Trigonal MgIn4GaO8 from first principles

This crystal was built from MgGa5O8 (F-43m) by replacing 80% of the Ga by In in an ordered pattern.

Method
The geometry is from r2SCAN (VASP, 520 eV cutoff) under symmetry constraints. Values from PBEsol (VASP) follow a separate relaxation.

Computing times, on virtual CPUs of a shared Intel Xeon server
Method | k-points | One run
r2SCAN (VASP) | 7×7×7 | 3.4 min on 4 CPUs
PBEsol (VASP) | 7×7×7 | 3.2 min on 2 CPUs
HSE06 (VASP) | 6×6×6 | 61 min on 16 CPUs
One run is the wall time to compute the 14-atom cell from scratch, at fixed geometry with those k-points, plus any analysis of its bands, orbitals and charges, which differs between methods. HSE06 (VASP) takes its exact exchange from every second k-point along each axis.

Optical values are for the mean permittivity over polarisations, from direct transitions, broadened by 0.1 eV or more, and lack excitons, local fields and phonons. They have a k-mesh of their own (10×10×10), which can leave them a few per cent off. Free electrons have Gaussian fillings of 0.2 eV here, and an assumed damping of 0.1 eV. In tests on transparent crystals, the index at 589 nm was typically 11% too high in PBEsol and 6% too high in r2SCAN. In tests on known metals, the reflectance of orange or red light was typically 5 points off, but up to 30 in coloured ones such as copper and gold. In tests on known crystals, the index and extinction at 193 nm were typically 0.1 off, and at times 0.6. The density of states is a broadened average over interpolated bands, and can be 20% or more from the value at the Fermi level itself.

Structure
The crystal is trigonal (R3m). Its primitive cell in POSCAR format:
MgIn4GaO8
1.0
0 4.5317 4.5317
4.4543 0.0774 4.4543
4.5317 4.5317 0
O Mg In Ga
8 1 4 1
Direct
0.6158 0.1525 0.6158
0.6001 0.6341 0.1657
0.6001 0.6341 0.6001
0.1657 0.6341 0.6001
0.1312 0.6065 0.1312
0.1429 0.1158 0.5984
0.1429 0.1158 0.1429
0.5984 0.1158 0.1429
0.0005 0.9985 0.0005
0.7538 0.7387 0.7538
0.3738 0.3743 0.8782
0.3738 0.3743 0.3738
0.8782 0.3743 0.3738
0.373 0.881 0.373

Properties
Property | r2SCAN | PBEsol
Formation energy (eV/atom) | −1.943 | −1.784
Volume per atom (Å³) | 12.95 | 12.94
Reflectance at 589 nm (%) | 3.2 | 3.4
Refractive index at 589 nm | 1.17 | 1.37
Extinction coefficient at 193 nm | 0.60 | 0.89
Density of states within 0.4 eV of E_F (states/eV per atom) | 0.09 | 0.09

It has no band gap in r2SCAN, and the states at the Fermi level are mainly O p and In s. It has none in HSE06 either.

Stability
Its r2SCAN energy of mixing from MgGa5O8 and MgIn5O8 in the F-43m structure is +15 meV/atom.